Relaxed structures: TaNb2W2Mo

In TaNb2W2Mo, every Nb atom was replaced by Ti, V or Zr. Each began in the structure of TaNb2W2Mo, and the atoms and the lattice relaxed within its symmetry.

TaNb2W2Mo (Amm2), relaxed in GAM (VASP):
{"group": "Amm2", "cell": {"a": 3.215, "b": 4.563, "c": 13.816}, "sites": [["Mo", "2a", 0, 0, 0.9969], ["Nb", "2a", 0, 0, 0.6703], ["Nb", "2b", 0.5, 0, 0.1663], ["Ta", "2b", 0.5, 0, 0.4969], ["W", "2a", 0, 0, 0.3327], ["W", "2b", 0.5, 0, 0.837]]}

TaNb2W2Mo (Amm2), relaxed in HSE06 (our DFT code):
{"group": "Amm2", "cell": {"a": 3.2, "b": 4.517, "c": 13.805}, "sites": [["Mo", "2a", 0, 0, 0.9967], ["Nb", "2a", 0, 0, 0.6704], ["Nb", "2b", 0.5, 0, 0.1661], ["Ta", "2b", 0.5, 0, 0.4967], ["W", "2a", 0, 0, 0.3325], ["W", "2b", 0.5, 0, 0.8375]]}

TaNb2W2Mo (Amm2), relaxed in LDA (SIESTA):
{"group": "Amm2", "cell": {"a": 3.178, "b": 4.492, "c": 13.579}, "sites": [["Mo", "2a", 0, 0, 0.9972], ["Nb", "2a", 0, 0, 0.6694], ["Nb", "2b", 0.5, 0, 0.1665], ["Ta", "2b", 0.5, 0, 0.4971], ["W", "2a", 0, 0, 0.3333], ["W", "2b", 0.5, 0, 0.8365]]}

TaTi2W2Mo (Amm2), relaxed in PBEsol (our DFT code):
{"group": "Amm2", "cell": {"a": 3.158, "b": 4.487, "c": 13.531}, "sites": [["Mo", "2a", 0, 0, 0.9976], ["Ta", "2b", 0.5, 0, 0.4993], ["Ti", "2a", 0, 0, 0.6741], ["Ti", "2b", 0.5, 0, 0.1632], ["W", "2a", 0, 0, 0.3295], ["W", "2b", 0.5, 0, 0.8363]]}

TaTi2W2Mo (Amm2), relaxed in GAM (VASP):
{"group": "Amm2", "cell": {"a": 3.192, "b": 4.517, "c": 13.697}, "sites": [["Mo", "2a", 0, 0, 0.9971], ["Ta", "2b", 0.5, 0, 0.4995], ["Ti", "2a", 0, 0, 0.675], ["Ti", "2b", 0.5, 0, 0.1624], ["W", "2a", 0, 0, 0.3295], ["W", "2b", 0.5, 0, 0.8365]]}

TaTi2W2Mo (Amm2), relaxed in r2SCAN+SOC (our DFT code):
{"group": "Amm2", "cell": {"a": 3.184, "b": 4.51, "c": 13.652}, "sites": [["Mo", "2a", 0, 0, 0.997], ["Ta", "2b", 0.5, 0, 0.4994], ["Ti", "2a", 0, 0, 0.6755], ["Ti", "2b", 0.5, 0, 0.1618], ["W", "2a", 0, 0, 0.3292], ["W", "2b", 0.5, 0, 0.837]]}

TaTi2W2Mo (Amm2), relaxed in HSE06 (our DFT code):
{"group": "Amm2", "cell": {"a": 3.199, "b": 4.475, "c": 13.661}, "sites": [["Mo", "2a", 0, 0, 0.9963], ["Ta", "2b", 0.5, 0, 0.5011], ["Ti", "2a", 0, 0, 0.6792], ["Ti", "2b", 0.5, 0, 0.1582], ["W", "2a", 0, 0, 0.3273], ["W", "2b", 0.5, 0, 0.8379]]}

TaV2W2Mo (Amm2), relaxed in PBEsol (our DFT code):
{"group": "Amm2", "cell": {"a": 3.114, "b": 4.447, "c": 13.024}, "sites": [["Mo", "2a", 0, 0, 0.0027], ["Ta", "2b", 0.5, 0, 0.5031], ["V", "2a", 0, 0, 0.6704], ["V", "2b", 0.5, 0, 0.1663], ["W", "2a", 0, 0, 0.3269], ["W", "2b", 0.5, 0, 0.8305]]}

TaV2W2Mo (Amm2), relaxed in GAM (VASP):
{"group": "Amm2", "cell": {"a": 3.144, "b": 4.466, "c": 13.23}, "sites": [["Mo", "2a", 0, 0, 0.0018], ["Ta", "2b", 0.5, 0, 0.5024], ["V", "2a", 0, 0, 0.6708], ["V", "2b", 0.5, 0, 0.166], ["W", "2a", 0, 0, 0.3274], ["W", "2b", 0.5, 0, 0.8316]]}

TaV2W2Mo (Amm2), relaxed in r2SCAN+SOC (our DFT code):
{"group": "Amm2", "cell": {"a": 3.133, "b": 4.476, "c": 13.094}, "sites": [["Mo", "2a", 0, 0, 0.0026], ["Ta", "2b", 0.5, 0, 0.503], ["V", "2a", 0, 0, 0.671], ["V", "2b", 0.5, 0, 0.1661], ["W", "2a", 0, 0, 0.3266], ["W", "2b", 0.5, 0, 0.8308]]}

TaV2W2Mo (Amm2), relaxed in HSE06 (our DFT code):
{"group": "Amm2", "cell": {"a": 3.129, "b": 4.497, "c": 12.948}, "sites": [["Mo", "2a", 0, 0, 0.0034], ["Ta", "2b", 0.5, 0, 0.5037], ["V", "2a", 0, 0, 0.6716], ["V", "2b", 0.5, 0, 0.1656], ["W", "2a", 0, 0, 0.3255], ["W", "2b", 0.5, 0, 0.8302]]}

TaZr2W2Mo (Amm2), relaxed in PBEsol (our DFT code):
{"group": "Amm2", "cell": {"a": 3.21, "b": 4.691, "c": 13.965}, "sites": [["Mo", "2a", 0, 0, 0.9916], ["Ta", "2b", 0.5, 0, 0.4918], ["W", "2a", 0, 0, 0.3364], ["W", "2b", 0.5, 0, 0.843], ["Zr", "2a", 0, 0, 0.673], ["Zr", "2b", 0.5, 0, 0.1642]]}

TaZr2W2Mo (Amm2), relaxed in GAM (VASP):
{"group": "Amm2", "cell": {"a": 3.272, "b": 4.691, "c": 14.186}, "sites": [["Mo", "2a", 0, 0, 0.9918], ["Ta", "2b", 0.5, 0, 0.493], ["W", "2a", 0, 0, 0.3352], ["W", "2b", 0.5, 0, 0.8426], ["Zr", "2a", 0, 0, 0.6747], ["Zr", "2b", 0.5, 0, 0.1627]]}

TaZr2W2Mo (Amm2), relaxed in r2SCAN+SOC (our DFT code):
{"group": "Amm2", "cell": {"a": 3.251, "b": 4.732, "c": 14.045}, "sites": [["Mo", "2a", 0, 0, 0.9908], ["Ta", "2b", 0.5, 0, 0.4914], ["W", "2a", 0, 0, 0.3363], ["W", "2b", 0.5, 0, 0.844], ["Zr", "2a", 0, 0, 0.6744], ["Zr", "2b", 0.5, 0, 0.163]]}

TaZr2W2Mo (Amm2), relaxed in HSE06 (our DFT code):
{"group": "Amm2", "cell": {"a": 3.255, "b": 4.753, "c": 13.906}, "sites": [["Mo", "2a", 0, 0, 0.9906], ["Ta", "2b", 0.5, 0, 0.4904], ["W", "2a", 0, 0, 0.3359], ["W", "2b", 0.5, 0, 0.845], ["Zr", "2a", 0, 0, 0.6759], ["Zr", "2b", 0.5, 0, 0.1622]]}

TaZr2W2Mo (Amm2), relaxed in LDA (SIESTA):
{"group": "Amm2", "cell": {"a": 3.195, "b": 4.661, "c": 13.849}, "sites": [["Mo", "2a", 0, 0, 0.992], ["Ta", "2b", 0.5, 0, 0.4917], ["W", "2a", 0, 0, 0.3368], ["W", "2b", 0.5, 0, 0.8425], ["Zr", "2a", 0, 0, 0.672], ["Zr", "2b", 0.5, 0, 0.1649]]}

TaV2W2Mo (Amm2), held on the lattice of TaNb2W2Mo, relaxed in r2SCAN (our DFT code):
{"group": "Amm2", "cell": {"a": 3.212, "b": 4.534, "c": 13.808}, "sites": [["Mo", "2a", 0, 0, 0.0008], ["Ta", "2b", 0.5, 0, 0.5017], ["V", "2a", 0, 0, 0.6722], ["V", "2b", 0.5, 0, 0.167], ["W", "2a", 0, 0, 0.3269], ["W", "2b", 0.5, 0, 0.8314]]}

TaV2W2Mo (Amm2), held on the lattice of TaNb2W2Mo, relaxed in PBEsol (our DFT code):
{"group": "Amm2", "cell": {"a": 3.196, "b": 4.511, "c": 13.667}, "sites": [["Mo", "2a", 0, 0, 0.0011], ["Ta", "2b", 0.5, 0, 0.5018], ["V", "2a", 0, 0, 0.6716], ["V", "2b", 0.5, 0, 0.1672], ["W", "2a", 0, 0, 0.3271], ["W", "2b", 0.5, 0, 0.8312]]}

TaV2W2Mo (Amm2), held on the lattice of TaNb2W2Mo, relaxed in GAM (VASP):
{"group": "Amm2", "cell": {"a": 3.215, "b": 4.563, "c": 13.816}, "sites": [["Mo", "2a", 0, 0, 0.0002], ["Ta", "2b", 0.5, 0, 0.501], ["V", "2a", 0, 0, 0.6718], ["V", "2b", 0.5, 0, 0.1667], ["W", "2a", 0, 0, 0.3279], ["W", "2b", 0.5, 0, 0.8324]]}

TaV2W2Mo (Amm2), held on the lattice of TaNb2W2Mo, relaxed in r2SCAN+SOC (our DFT code):
{"group": "Amm2", "cell": {"a": 3.213, "b": 4.534, "c": 13.807}, "sites": [["Mo", "2a", 0, 0, 0.0008], ["Ta", "2b", 0.5, 0, 0.5016], ["V", "2a", 0, 0, 0.6722], ["V", "2b", 0.5, 0, 0.1668], ["W", "2a", 0, 0, 0.3269], ["W", "2b", 0.5, 0, 0.8316]]}

TaV2W2Mo (Amm2), held on the lattice of TaNb2W2Mo, relaxed in HSE06 (our DFT code):
{"group": "Amm2", "cell": {"a": 3.199, "b": 4.518, "c": 13.803}, "sites": [["Mo", "2a", 0, 0, 0.0014], ["Ta", "2b", 0.5, 0, 0.5024], ["V", "2a", 0, 0, 0.6732], ["V", "2b", 0.5, 0, 0.1664], ["W", "2a", 0, 0, 0.3255], ["W", "2b", 0.5, 0, 0.831]]}
